Monoclinic CoPtRu6Si8 from first principles

CoPtRu6Si8 was derived from CoPtNi6Si8 (Pm; itself made from NiSi by substitution) by replacing Ni by Ru.

We optimised the atoms and lattice with plane-wave PBEsol in VASP, keeping the symmetry. We then ran r2SCAN (VASP) on the result. For comparison we relaxed it with the machine-learned potential MACE-MPA-0.

Computing times, on virtual CPUs of a shared Intel Xeon server
Method | k-points | One run
PBEsol (VASP) | 5×9×3 | 3.2 min on 8 CPUs
r2SCAN (VASP) | 5×9×3 | 12 min on 8 CPUs
MACE-MPA-0 | n/a | under 1 s on 1 CPU
One run is the wall time to compute the 16-atom cell from scratch, at fixed geometry with those k-points, plus any analysis of its bands, orbitals and charges, which differs between methods.

The cell's proportions changed by 27% as it relaxed. The density of states is a broadened average over interpolated bands, and can be 20% or more from the value at the Fermi level itself. The spins were started parallel, and another order may lie lower.

The crystal is monoclinic (Pm). Its primitive cell in POSCAR format:
CoPtRu6Si8
1.0
0 6.2946 0.0038
2.9728 0 0
0 0.0405 -11.3108
Si Co Ru Pt
8 1 6 1
Direct
0.5385 0 0.3985
0.4446 0.5 0.0979
0.9495 0 0.1604
0.0661 0.5 0.3364
0.5568 0 0.9103
0.4373 0.5 0.5927
0.9535 0 0.6613
0.0553 0.5 0.8439
0.2954 0 0.2445
0.6969 0.5 0.2555
0.8065 0.5 0.0066
0.1985 0 0.4914
0.6989 0.5 0.7526
0.3063 0 0.7468
0.1988 0 0.9996
0.7972 0.5 0.5016

Formation energy (eV/atom): PBEsol gives −0.640, MACE-MPA-0 gives −0.611
Spin moment per atom (μB): PBEsol gives 0.03, r2SCAN gives 0.06
Volume per atom (Å³): PBEsol gives 13.23, MACE-MPA-0 gives 13.72
Bulk modulus (GPa): MACE-MPA-0 gives 195
Density of states within 0.4 eV of E_F (states/eV per atom): PBEsol gives 0.55, r2SCAN gives 0.47

It has no band gap in PBEsol.

At 0 K, MACE-MPA-0 finds no imaginary vibration in a supercell of 32 atoms.